Relaxed structures: Pt2AuAg

Shear strain was applied to Pt2AuAg between [010] and [001]. The strain is the decrease of the right angle between them, in hundredths of a radian. Indices refer to the conventional cell of the ordered crystal (P2/m). On the hexagonal axes of the simpler crystal in which Ag and Au aren't told apart, [010] is of the type <11-20>. Only the atoms relaxed in the strained cells.

Pt2AuAg (P2/m), +1.8% shear strain between [010] and [001], relaxed in PBEsol (VASP):
{"group": "P-1", "cell": {"a": 2.785, "b": 4.833, "c": 4.953, "alpha": 70.82, "beta": 88.97, "gamma": 89.66}, "sites": [["Ag", "1e", 0.5, 0.5, 0], ["Au", "1a", 0, 0, 0], ["Pt", "1f", 0.5, 0, 0.5], ["Pt", "1g", 0, 0.5, 0.5]]}

Pt2AuAg (P2/m), +3.6% shear strain between [010] and [001], relaxed in PBEsol (VASP):
{"group": "P-1", "cell": {"a": 2.786, "b": 4.833, "c": 4.953, "alpha": 70.82, "beta": 87.94, "gamma": 89.33}, "sites": [["Ag", "1e", 0.5, 0.5, 0], ["Au", "1a", 0, 0, 0], ["Pt", "1f", 0.5, 0, 0.5], ["Pt", "1g", 0, 0.5, 0.5]]}

Pt2AuAg (P2/m), +5.4% shear strain between [010] and [001], relaxed in PBEsol (VASP):
{"group": "P-1", "cell": {"a": 2.786, "b": 4.833, "c": 4.954, "alpha": 70.82, "beta": 86.91, "gamma": 88.99}, "sites": [["Ag", "1e", 0.5, 0.5, 0], ["Au", "1a", 0, 0, 0], ["Pt", "1f", 0.5, 0, 0.5], ["Pt", "1g", 0, 0.5, 0.5]]}
